Relaxed structures: Sc2H2ClBr3

In Sc2H2ClBr3, every Cl atom was replaced by F or I. Each began in the structure of Sc2H2ClBr3, and the atoms and the lattice relaxed within its symmetry.

Sc2H2ClBr3 (P3m1), relaxed in LDA (SIESTA):
{"group": "P3m1", "cell": {"a": 3.493, "c": 13.151}, "sites": [["Br", "1a", 0, 0, 0.6305], ["Br", "1c", "2/3", "1/3", 0.1418], ["Br", "1c", "2/3", "1/3", 0.8649], ["Cl", "1a", 0, 0, 0.3669], ["H", "1a", 0, 0, 0.0033], ["H", "1c", "2/3", "1/3", 0.4939], ["Sc", "1b", "1/3", "2/3", 0.0035], ["Sc", "1b", "1/3", "2/3", 0.4913]]}

Sc2H2FBr3 (P3m1), relaxed in rVV10 (our DFT code):
{"group": "P3m1", "cell": {"a": 3.534, "c": 12.701}, "sites": [["Br", "1a", 0, 0, 0.616], ["Br", "1c", "2/3", "1/3", 0.1672], ["Br", "1c", "2/3", "1/3", 0.8699], ["F", "1a", 0, 0, 0.3768], ["H", "1a", 0, 0, 0.0186], ["H", "1c", "2/3", "1/3", 0.4667], ["Sc", "1b", "1/3", "2/3", 0.0182], ["Sc", "1b", "1/3", "2/3", 0.4626]]}

Sc2H2IBr3 (P3m1), relaxed in rVV10 (our DFT code):
{"group": "P3m1", "cell": {"a": 3.681, "c": 14.149}, "sites": [["Br", "1a", 0, 0, 0.6403], ["Br", "1c", "2/3", "1/3", 0.1247], ["Br", "1c", "2/3", "1/3", 0.8634], ["H", "1a", 0, 0, 0.9941], ["H", "1c", "2/3", "1/3", 0.507], ["I", "1a", 0, 0, 0.3624], ["Sc", "1b", "1/3", "2/3", 0.5106], ["Sc", "1b", "1/3", "2/3", 0.9937]]}

Sc2H2IBr3 (P3m1), relaxed in LDA (SIESTA):
{"group": "P3m1", "cell": {"a": 3.579, "c": 13.726}, "sites": [["Br", "1a", 0, 0, 0.6411], ["Br", "1c", "2/3", "1/3", 0.1247], ["Br", "1c", "2/3", "1/3", 0.8627], ["H", "1a", 0, 0, 0.9937], ["H", "1c", "2/3", "1/3", 0.5069], ["I", "1a", 0, 0, 0.3624], ["Sc", "1b", "1/3", "2/3", 0.5112], ["Sc", "1b", "1/3", "2/3", 0.9934]]}
